RbNaMgCl4 (I4mm)

This crystal was built from KNaMgCl4 (I4mm; itself made from K2MgCl4 by substitution) by replacing K by Rb.

How was it computed?
We optimised the atoms and lattice with plane-wave PBEsol in VASP, keeping the symmetry. We then ran the hybrid HSE06@PBE (GPAW) and SCAN (VASP) on the result. For comparison we relaxed it with the machine-learned potential SevenNet-0.

Computing times, on virtual CPUs of a shared server
Method | k-points | One run
PBEsol (VASP) | 5×5×5 | not given
SCAN (VASP) | 5×5×5 | not given
HSE06@PBE (GPAW) | 3×3×3 | 3.5 min on 2 CPUs
SevenNet-0 | n/a | under 1 s on 1 CPU
One run is the wall time to compute the 7-atom cell from scratch, at fixed geometry with those k-points, plus any analysis of its bands, orbitals and charges, which differs between methods.

A machine-learned potential finds that this structure, once disturbed, distorts and gains at least 24 meV per atom. The HSE06@PBE k-mesh misses a band edge, which was reached by a step of 0.13 eV along the PBEsol bands.

Where are the atoms?
The crystal is tetragonal, I4mm (No. 107), with a = 4.914 Å, c = 15.216 Å. Its sites are Na 2a (0, 0, 0.3600); Mg 2a (0, 0, 0.0016); Cl 2a (0, 0, 0.1663), 2a (0, 0, 0.8411), 4b (0, 1/2, 0.4946); Rb 2a (0, 0, 0.6417). Mg has 6 Cl at 2.44 to 2.51 Å.

What is known of its stability?
At 0 K, SevenNet-0 finds it unstable, with imaginary vibration at the zone centre (down to 74i cm⁻¹).

What does the calculation predict?
Property | Method and value
Band gap (eV) | PBEsol gives 4.48, HSE06@PBE gives 5.90, SCAN gives 5.30
Formation energy (eV/atom) | PBEsol gives −1.871, SevenNet-0 gives −1.896
Volume per atom (Å³) | PBEsol gives 26.24, SevenNet-0 gives 27.58
Harmonic-mean electron mass (m_e) | PBEsol gives 0.401
Harmonic-mean hole mass (m_e) | PBEsol gives 2.10

In PBEsol the gap is indirect; the valence edge is mainly Cl p; the conduction edge is mainly Cl s and Na s.